Computed properties of LiNbTe2 (P63/mmc)

The starting structure is a calculated one from the Alexandria database (agm002158219).

We optimised the atoms and lattice with plane-wave PBEsol in GPAW, keeping the symmetry. For comparison we relaxed it with the hybrid HSE06 (VASP), the machine-learned potential PET-MAD-S 1.6 and r2SCAN (GPAW).

Computing times, on virtual CPUs of a shared Intel Xeon server
Method | k-points | One run
PBEsol (GPAW) | 8×8×2 | 41 s on 2 CPUs
r2SCAN (GPAW) | 8×8×2 | 95 s on 2 CPUs
mTASK (VASP) | 8×8×2 | not given
MN12-SX (VASP) | 4×4×1 | not given
HSE06 (VASP) | 4×4×1 | not given
PET-MAD-S 1.6 | n/a | under 1 s on 1 CPU
PBEsol+DMFT (w2dynamics) | 10×10×2 | not given
One run is the wall time to compute the 8-atom cell from scratch, at fixed geometry with those k-points, plus any analysis of its bands, orbitals and charges, which differs between methods. Semilocal runs correct the energies, forces and stresses of HSE06 (VASP) for a coarse k-mesh, and a single run's time leaves them out. DMFT's k-points and times are for primitive cells, which can have fewer atoms, and one run covers its bands and all the iterations of its loop.

Spin-orbit coupling is left out of the properties listed below, though the crystal holds Te. The HSE06 k-mesh is coarse, which can put its gap about 0.05 eV off.

Band gap (eV): PBEsol gives 0.51, HSE06 gives 0.86, r2SCAN gives 0.62
Formation energy (eV/atom): PBEsol gives −0.700, HSE06 gives −0.806, PET-MAD-S 1.6 gives −0.801, r2SCAN gives −0.783
Volume per atom (Å³): PBEsol gives 22.02, HSE06 gives 22.33, PET-MAD-S 1.6 gives 22.90, r2SCAN gives 22.95
Bulk modulus (GPa): PBEsol gives 56, PET-MAD-S 1.6 gives 51, r2SCAN gives 54
Harmonic-mean electron mass (m_e): PBEsol gives 0.447, HSE06 gives 0.442, r2SCAN gives 0.518
Harmonic-mean hole mass (m_e): PBEsol gives 0.88, HSE06 gives 0.72, r2SCAN gives 0.79

In PBEsol the gap is indirect; the valence edge is mainly Nb d; the conduction edge is mainly Nb d. Dynamical mean-field theory (PBEsol+DMFT in w2dynamics; U = 3 eV and J = 0.48 eV on Nb d; a static U of 2 eV on Te p) describes the paramagnet at 600 K. Such results depend on U and J, and a gap is typically 0.6 eV off. The paramagnet is an insulator, whose states are 80% Nb d just below the gap and 69% just above. It has a gap of about 0.6 eV and no large unscreened d moment.

At 0 K, PBEsol finds no imaginary vibration at the zone centre.

{"space_group": "P63/mmc (No. 194)", "abc_angstrom": [3.716, 3.716, 14.728], "angles": [90, 90, 120], "sites": [["Li", "2a", 0, 0, 0], ["Nb", "2b", 0, 0, 0.25], ["Te", "4f", 0.3333, 0.6667, 0.1297]]}

Li has 6 Te at 2.87 Å; Nb has 6 Te at 2.78 Å.